Relaxed structures: In2Si2O7

In In2Si2O7, one In atom in 8 was replaced by Co or W. All runs used one cell of 44 atoms, in which the atoms and the lattice relaxed.

Co substituting for In in In2Si2O7 (Fd-3m), 1 in 8, spin-polarized, relaxed in r2SCAN:
{"group": "P2/m", "cell": {"a": 6.662, "b": 6.623, "c": 9.394, "beta": 90.06}, "sites": [["Co", "1g", 0.5, 0, 0.5], ["In", "1b", 0, 0.5, 0], ["In", "1c", 0, 0, 0.5], ["In", "1e", 0.5, 0.5, 0], ["In", "4o", 0.2535, 0.2472, 0.747], ["O", "2m", 0.2501, 0, 0.9268], ["O", "2m", 0.2505, 0, 0.321], ["O", "2m", 0.2632, 0, 0.6147], ["O", "2n", 0.2499, 0.5, 0.8734], ["O", "2n", 0.2514, 0.5, 0.5712], ["O", "2n", 0.2518, 0.5, 0.1812], ["O", "4o", 0.0519, 0.3032, 0.3747], ["O", "4o", 0.055, 0.1961, 0.1247], ["O", "4o", 0.4441, 0.3009, 0.3773], ["O", "4o", 0.4457, 0.1964, 0.1251], ["Si", "1a", 0, 0, 0], ["Si", "1d", 0.5, 0, 0], ["Si", "1f", 0, 0.5, 0.5], ["Si", "1h", 0.5, 0.5, 0.5], ["Si", "4o", 0.2495, 0.2484, 0.2506]]}

Co substituting for In in In2Si2O7 (Fd-3m), 1 in 8, spin-polarized, relaxed in PBEsol:
{"group": "P2/m", "cell": {"a": 6.663, "b": 6.643, "c": 9.406, "beta": 90.25}, "sites": [["Co", "1g", 0.5, 0, 0.5], ["In", "1b", 0, 0.5, 0], ["In", "1c", 0, 0, 0.5], ["In", "1e", 0.5, 0.5, 0], ["In", "4o", 0.2537, 0.2473, 0.7468], ["O", "2m", 0.25, 0, 0.9266], ["O", "2m", 0.2542, 0, 0.3224], ["O", "2m", 0.2647, 0, 0.6152], ["O", "2n", 0.2493, 0.5, 0.873], ["O", "2n", 0.2504, 0.5, 0.5712], ["O", "2n", 0.251, 0.5, 0.1803], ["O", "4o", 0.0522, 0.3023, 0.3748], ["O", "4o", 0.0551, 0.1958, 0.125], ["O", "4o", 0.4453, 0.3019, 0.3767], ["O", "4o", 0.4463, 0.1968, 0.125], ["Si", "1a", 0, 0, 0], ["Si", "1d", 0.5, 0, 0], ["Si", "1f", 0, 0.5, 0.5], ["Si", "1h", 0.5, 0.5, 0.5], ["Si", "4o", 0.2505, 0.2489, 0.2507]]}

Co substituting for In in In2Si2O7 (Fd-3m), 1 in 8, spin-polarized, relaxed in r2SCAN+rVV10:
{"group": "P2/m", "cell": {"a": 6.649, "b": 6.609, "c": 9.376, "beta": 90.07}, "sites": [["Co", "1g", 0.5, 0, 0.5], ["In", "1b", 0, 0.5, 0], ["In", "1c", 0, 0, 0.5], ["In", "1e", 0.5, 0.5, 0], ["In", "4o", 0.2533, 0.2472, 0.747], ["O", "2m", 0.25, 0, 0.9267], ["O", "2m", 0.2506, 0, 0.3212], ["O", "2m", 0.2633, 0, 0.6147], ["O", "2n", 0.2498, 0.5, 0.8734], ["O", "2n", 0.2513, 0.5, 0.5713], ["O", "2n", 0.2518, 0.5, 0.1811], ["O", "4o", 0.0518, 0.3031, 0.3747], ["O", "4o", 0.0549, 0.1962, 0.1247], ["O", "4o", 0.4442, 0.3007, 0.3773], ["O", "4o", 0.4458, 0.1965, 0.1251], ["Si", "1a", 0, 0, 0], ["Si", "1d", 0.5, 0, 0], ["Si", "1f", 0, 0.5, 0.5], ["Si", "1h", 0.5, 0.5, 0.5], ["Si", "4o", 0.2496, 0.2484, 0.2506]]}

W substituting for In in In2Si2O7 (Fd-3m), 1 in 8, spin-polarized, relaxed in r2SCAN:
{"group": "P2/m", "cell": {"a": 6.71, "b": 6.615, "c": 9.412, "beta": 90.72}, "sites": [["In", "1b", 0, 0.5, 0], ["In", "1c", 0, 0, 0.5], ["In", "1e", 0.5, 0.5, 0], ["In", "4o", 0.2473, 0.2487, 0.7502], ["O", "2m", 0.2486, 0, 0.9282], ["O", "2m", 0.2503, 0, 0.6232], ["O", "2m", 0.2562, 0, 0.327], ["O", "2n", 0.2474, 0.5, 0.8767], ["O", "2n", 0.2512, 0.5, 0.5712], ["O", "2n", 0.2559, 0.5, 0.1839], ["O", "4o", 0.0551, 0.3046, 0.3746], ["O", "4o", 0.0582, 0.1957, 0.1248], ["O", "4o", 0.4467, 0.1961, 0.1256], ["O", "4o", 0.4485, 0.2954, 0.3792], ["Si", "1a", 0, 0, 0], ["Si", "1d", 0.5, 0, 0], ["Si", "1f", 0, 0.5, 0.5], ["Si", "1h", 0.5, 0.5, 0.5], ["Si", "4o", 0.2518, 0.2494, 0.2512], ["W", "1g", 0.5, 0, 0.5]]}

W substituting for In in In2Si2O7 (Fd-3m), 1 in 8, spin-polarized, relaxed in PBEsol:
{"group": "P2/m", "cell": {"a": 6.736, "b": 6.619, "c": 9.445, "beta": 91.24}, "sites": [["In", "1b", 0, 0.5, 0], ["In", "1c", 0, 0, 0.5], ["In", "1e", 0.5, 0.5, 0], ["In", "4o", 0.2439, 0.2484, 0.7513], ["O", "2m", 0.2479, 0, 0.9276], ["O", "2m", 0.2577, 0, 0.6212], ["O", "2m", 0.2643, 0, 0.3293], ["O", "2n", 0.2458, 0.5, 0.8776], ["O", "2n", 0.2511, 0.5, 0.5708], ["O", "2n", 0.2569, 0.5, 0.1868], ["O", "4o", 0.0547, 0.3024, 0.3746], ["O", "4o", 0.0604, 0.1945, 0.1251], ["O", "4o", 0.4473, 0.1963, 0.1258], ["O", "4o", 0.4485, 0.2926, 0.3812], ["Si", "1a", 0, 0, 0], ["Si", "1d", 0.5, 0, 0], ["Si", "1f", 0, 0.5, 0.5], ["Si", "1h", 0.5, 0.5, 0.5], ["Si", "4o", 0.2535, 0.2497, 0.251], ["W", "1g", 0.5, 0, 0.5]]}

W substituting for In in In2Si2O7 (Fd-3m), 1 in 8, spin-polarized, relaxed in r2SCAN+rVV10:
{"group": "P2/m", "cell": {"a": 6.696, "b": 6.604, "c": 9.393, "beta": 90.71}, "sites": [["In", "1b", 0, 0.5, 0], ["In", "1c", 0, 0, 0.5], ["In", "1e", 0.5, 0.5, 0], ["In", "4o", 0.2473, 0.2487, 0.7502], ["O", "2m", 0.2487, 0, 0.9282], ["O", "2m", 0.25, 0, 0.6233], ["O", "2m", 0.2559, 0, 0.3272], ["O", "2n", 0.2474, 0.5, 0.8766], ["O", "2n", 0.2512, 0.5, 0.5713], ["O", "2n", 0.2559, 0.5, 0.1837], ["O", "4o", 0.055, 0.3047, 0.3746], ["O", "4o", 0.058, 0.1957, 0.1249], ["O", "4o", 0.4468, 0.1961, 0.1257], ["O", "4o", 0.4487, 0.2953, 0.3791], ["Si", "1a", 0, 0, 0], ["Si", "1d", 0.5, 0, 0], ["Si", "1f", 0, 0.5, 0.5], ["Si", "1h", 0.5, 0.5, 0.5], ["Si", "4o", 0.2517, 0.2494, 0.2512], ["W", "1g", 0.5, 0, 0.5]]}
